Relaxed structures: Ba2SiSe4

In Ba2SiSe4, a fraction x of the Se atoms was replaced by S. Every composition used one cell of 14 atoms with 8 of these sites, and the atoms and the lattice relaxed.

Ba2SiSe4 (P21/m), relaxed in r2SCAN+D3(BJ)-ATM:
{"group": "P2_1/m", "cell": {"a": 6.907, "b": 7.042, "c": 9.19, "beta": 109.09}, "sites": [["Ba", "2e", 0.2096, 0.25, 0.042], ["Ba", "2e", 0.2935, 0.25, 0.58], ["Se", "2e", 0.3565, 0.75, 0.0467], ["Se", "2e", 0.4112, 0.75, 0.6406], ["Se", "4f", 0.009, 0.5045, 0.2759], ["Si", "2e", 0.2008, 0.75, 0.786]]}

Ba4Si2Se7S (Pm), relaxed in PBEsol:
{"group": "Pm", "cell": {"a": 6.743, "b": 6.947, "c": 9.094, "beta": 109.04}, "sites": [["Ba", "1a", 0.2095, 0, 0.044], ["Ba", "1a", 0.3053, 0, 0.5802], ["Ba", "1b", 0.7047, 0.5, 0.4184], ["Ba", "1b", 0.7926, 0.5, 0.96], ["S", "1a", 0.5851, 0, 0.3501], ["Se", "1a", 0.6465, 0, 0.9541], ["Se", "1b", 0.351, 0.5, 0.048], ["Se", "1b", 0.4149, 0.5, 0.6387], ["Se", "2c", 0.0142, 0.2571, 0.281], ["Se", "2c", 0.9848, 0.2397, 0.7207], ["Si", "1a", 0.7958, 0, 0.22], ["Si", "1b", 0.1965, 0.5, 0.7833]]}

Ba4Si2Se3S5 (P1), relaxed in PBEsol:
14
Lattice="6.5405 0.0325 -0.0631 0.0332 6.8527 0.0101 -2.9012 -0.0014 8.4822" pbc="T T T"
Ba 1.252 1.735 0.298
S 2.205 5.151 0.267
Si 4.612 1.736 1.799
Se -0.661 3.494 2.41
Se -0.644 6.766 2.433
S 2.813 1.763 2.929
Ba 3.285 5.113 3.472
Ba 0.358 1.742 4.994
S 0.841 5.115 5.487
Se 4.299 0.102 5.987
S 4.414 3.453 6.064
Si -0.957 5.115 6.623
S 1.471 1.735 8.148
Ba 2.419 5.168 8.093

Ba4Si2Se3S5 (P1), relaxed in r2SCAN+D3(BJ)-ATM:
14
Lattice="6.598 0.0293 -0.072 0.0297 6.9362 0.0091 -2.9374 -0.0012 8.562" pbc="T T T"
S 2.229 5.208 0.243
Ba 1.253 1.76 0.288
Si 4.646 1.755 1.81
Se -0.693 3.516 2.435
Se -0.673 6.874 2.447
S 2.846 1.776 2.928
Ba 3.287 5.182 3.484
Ba 0.374 1.76 5.049
S 0.827 5.175 5.56
Se 4.35 0.076 6.041
S 4.457 3.513 6.111
Si -0.974 5.173 6.682
S 1.466 1.758 8.242
Ba 2.437 5.225 8.173

Ba4Si2SeS7 (P1), relaxed in r2SCAN:
14
Lattice="6.6801 0.0245 -0.0139 0.0248 6.8441 0.0105 -2.8991 0.0027 8.504" pbc="T T T"
Ba 1.285 1.723 0.311
S 2.26 5.131 0.289
Si 4.705 1.759 1.819
S 5.881 3.437 2.325
Se -0.682 6.79 2.401
S 2.911 1.749 2.964
Ba 3.461 5.135 3.585
Ba 0.313 1.761 4.954
S 0.878 5.129 5.526
S 4.583 3.48 6.151
S 4.595 6.862 6.154
Si -0.918 5.146 6.675
S 1.551 1.732 8.197
Ba 2.52 5.134 8.151
